Relaxed structures: Ba2HfZrO6

Biaxial strain was applied to Ba2HfZrO6 in the (001) plane. Positive strain is tensile. The atoms and the rest of the lattice relaxed, so that the only stress is the imposed one.

Ba2HfZrO6 (Fm-3m), relaxed in PBEsol (VASP):
{"group": "Fm-3m", "cell": {"a": 8.345}, "sites": [["Ba", "8c", 0.25, 0.25, 0.25], ["Hf", "4b", 0, 0, 0.5], ["O", "24e", 0, 0, 0.2512], ["Zr", "4a", 0, 0, 0]]}

Ba2HfZrO6 (Fm-3m), -1% biaxial strain in the (001) plane, relaxed in PBEsol (VASP):
{"group": "I4/mmm", "cell": {"a": 5.842, "c": 8.389}, "sites": [["Ba", "4d", 0, 0.5, 0.25], ["Hf", "2a", 0, 0, 0], ["O", "4e", 0, 0, 0.2486], ["O", "8h", 0.2489, 0.2489, 0], ["Zr", "2b", 0, 0, 0.5]]}

Ba2HfZrO6 (Fm-3m), -0.5% biaxial strain in the (001) plane, relaxed in PBEsol (VASP):
{"group": "I4/mmm", "cell": {"a": 5.871, "c": 8.367}, "sites": [["Ba", "4d", 0, 0.5, 0.25], ["Hf", "2a", 0, 0, 0], ["O", "4e", 0, 0, 0.2487], ["O", "8h", 0.2488, 0.2488, 0], ["Zr", "2b", 0, 0, 0.5]]}

Ba2HfZrO6 (Fm-3m), +0.5% biaxial strain in the (001) plane, relaxed in PBEsol (VASP):
{"group": "I4/mmm", "cell": {"a": 5.93, "c": 8.324}, "sites": [["Ba", "4d", 0, 0.5, 0.25], ["Hf", "2b", 0, 0, 0.5], ["O", "4e", 0, 0, 0.2512], ["O", "8h", 0.2487, 0.2487, 0.5], ["Zr", "2a", 0, 0, 0]]}

Ba2HfZrO6 (Fm-3m), +1% biaxial strain in the (001) plane, relaxed in PBEsol (VASP):
{"group": "I4/mmm", "cell": {"a": 5.96, "c": 8.304}, "sites": [["Ba", "4d", 0, 0.5, 0.25], ["Hf", "2b", 0, 0, 0.5], ["O", "4e", 0, 0, 0.2511], ["O", "8h", 0.2486, 0.2486, 0.5], ["Zr", "2a", 0, 0, 0]]}

Ba2HfZrO6 (Fm-3m), +1% biaxial strain in the (001) plane, other dimensions held, relaxed in PBEsol (VASP):
{"group": "I4/mmm", "cell": {"a": 5.96, "c": 8.345}, "sites": [["Ba", "4d", 0, 0.5, 0.25], ["Hf", "2b", 0, 0, 0.5], ["O", "4e", 0, 0, 0.2512], ["O", "8h", 0.2487, 0.2487, 0.5], ["Zr", "2a", 0, 0, 0]]}
